Relaxed structures: PbO2

A uniaxial stress strained PbO2 along [100]. Positive strain is tensile. The atoms and the rest of the lattice relaxed, so that the only stress is the imposed one.

PbO2 (Pbcn), relaxed in BEEF-vdW (VASP):
{"group": "Pbcn", "cell": {"a": 5.129, "b": 6.101, "c": 5.603}, "sites": [["O", "8d", 0.234, 0.096, 0.0716], ["Pb", "4c", 0, 0.1767, 0.75]]}

PbO2 (Pbcn), -0.8% uniaxial strain along [100], relaxed in r2SCAN (VASP):
{"group": "Pbcn", "cell": {"a": 5.017, "b": 5.981, "c": 5.507}, "sites": [["O", "8d", 0.233, 0.0964, 0.0727], ["Pb", "4c", 0, 0.1775, 0.75]]}

PbO2 (Pbcn), -0.8% uniaxial strain along [100], relaxed in PBEsol (VASP):
{"group": "Pbcn", "cell": {"a": 5.032, "b": 5.956, "c": 5.499}, "sites": [["O", "8d", 0.2353, 0.0923, 0.07], ["Pb", "4c", 0, 0.1797, 0.75]]}

PbO2 (Pbcn), -0.8% uniaxial strain along [100], relaxed in BEEF-vdW (VASP):
{"group": "Pbcn", "cell": {"a": 5.088, "b": 6.126, "c": 5.62}, "sites": [["O", "8d", 0.2343, 0.0971, 0.0723], ["Pb", "4c", 0, 0.1746, 0.75]]}

PbO2 (Pbcn), -0.8% uniaxial strain along [100], relaxed in LDA (SIESTA) (doubtful: it relaxed to a cell whose proportions differ from the given one's by over 8%):
{"group": "Pbcn", "cell": {"a": 5.23, "b": 5.593, "c": 5.345}, "sites": [["O", "8d", 0.2461, 0.0545, 0.0306], ["Pb", "4c", 0, 0.2261, 0.75]]}

PbO2 (Pbcn), -1.6% uniaxial strain along [100], relaxed in r2SCAN (VASP):
{"group": "Pbcn", "cell": {"a": 4.977, "b": 6.006, "c": 5.525}, "sites": [["O", "8d", 0.2333, 0.0975, 0.0733], ["Pb", "4c", 0, 0.1753, 0.75]]}

PbO2 (Pbcn), -1.6% uniaxial strain along [100], relaxed in PBEsol (VASP):
{"group": "Pbcn", "cell": {"a": 4.991, "b": 5.984, "c": 5.518}, "sites": [["O", "8d", 0.2355, 0.0937, 0.0709], ["Pb", "4c", 0, 0.1774, 0.75]]}

PbO2 (Pbcn), -1.6% uniaxial strain along [100], relaxed in BEEF-vdW (VASP):
{"group": "Pbcn", "cell": {"a": 5.047, "b": 6.151, "c": 5.638}, "sites": [["O", "8d", 0.2347, 0.0981, 0.073], ["Pb", "4c", 0, 0.1726, 0.75]]}

PbO2 (Pbcn), -1.6% uniaxial strain along [100], relaxed in LDA (SIESTA) (doubtful: it relaxed to a cell whose proportions differ from the given one's by over 8%):
{"group": "Pbcn", "cell": {"a": 5.188, "b": 5.632, "c": 5.368}, "sites": [["O", "8d", 0.2456, 0.0574, 0.0357], ["Pb", "4c", 0, 0.2209, 0.75]]}

PbO2 (Pbcn), -2.4% uniaxial strain along [100], relaxed in r2SCAN (VASP):
{"group": "Pbcn", "cell": {"a": 4.936, "b": 6.031, "c": 5.543}, "sites": [["O", "8d", 0.2337, 0.0986, 0.0739], ["Pb", "4c", 0, 0.1732, 0.75]]}

PbO2 (Pbcn), -2.4% uniaxial strain along [100], relaxed in PBEsol (VASP):
{"group": "Pbcn", "cell": {"a": 4.951, "b": 6.014, "c": 5.536}, "sites": [["O", "8d", 0.2358, 0.0952, 0.0718], ["Pb", "4c", 0, 0.1749, 0.75]]}

PbO2 (Pbcn), -2.4% uniaxial strain along [100], relaxed in BEEF-vdW (VASP):
{"group": "Pbcn", "cell": {"a": 5.006, "b": 6.177, "c": 5.655}, "sites": [["O", "8d", 0.235, 0.0992, 0.0736], ["Pb", "4c", 0, 0.1706, 0.75]]}

PbO2 (Pbcn), -2.4% uniaxial strain along [100], relaxed in LDA (SIESTA) (doubtful: it relaxed to a cell whose proportions differ from the given one's by over 8%):
{"group": "Pbcn", "cell": {"a": 5.146, "b": 5.667, "c": 5.388}, "sites": [["O", "8d", 0.2456, 0.0596, 0.0393], ["Pb", "4c", 0, 0.217, 0.75]]}

PbO2 (Pbcn), -2.4% uniaxial strain along [100], other dimensions held, relaxed in r2SCAN (VASP):
{"group": "Pbcn", "cell": {"a": 4.936, "b": 5.955, "c": 5.489}, "sites": [["O", "8d", 0.2353, 0.0944, 0.0717], ["Pb", "4c", 0, 0.1778, 0.75]]}

PbO2 (Pbcn), -2.4% uniaxial strain along [100], other dimensions held, relaxed in PBEsol (VASP):
{"group": "Pbcn", "cell": {"a": 4.951, "b": 5.929, "c": 5.48}, "sites": [["O", "8d", 0.2377, 0.09, 0.0687], ["Pb", "4c", 0, 0.1804, 0.75]]}

PbO2 (Pbcn), -2.4% uniaxial strain along [100], other dimensions held, relaxed in BEEF-vdW (VASP):
{"group": "Pbcn", "cell": {"a": 5.006, "b": 6.101, "c": 5.602}, "sites": [["O", "8d", 0.2364, 0.0956, 0.0717], ["Pb", "4c", 0, 0.1746, 0.75]]}

PbO2 (Pbcn), -2.4% uniaxial strain along [100], other dimensions held, relaxed in LDA (SIESTA) (doubtful: it relaxed to a cell whose proportions differ from the given one's by over 8%):
{"group": "Pbcn", "cell": {"a": 5.146, "b": 5.569, "c": 5.325}, "sites": [["O", "8d", 0.2472, 0.0523, 0.0282], ["Pb", "4c", 0, 0.2281, 0.75]]}
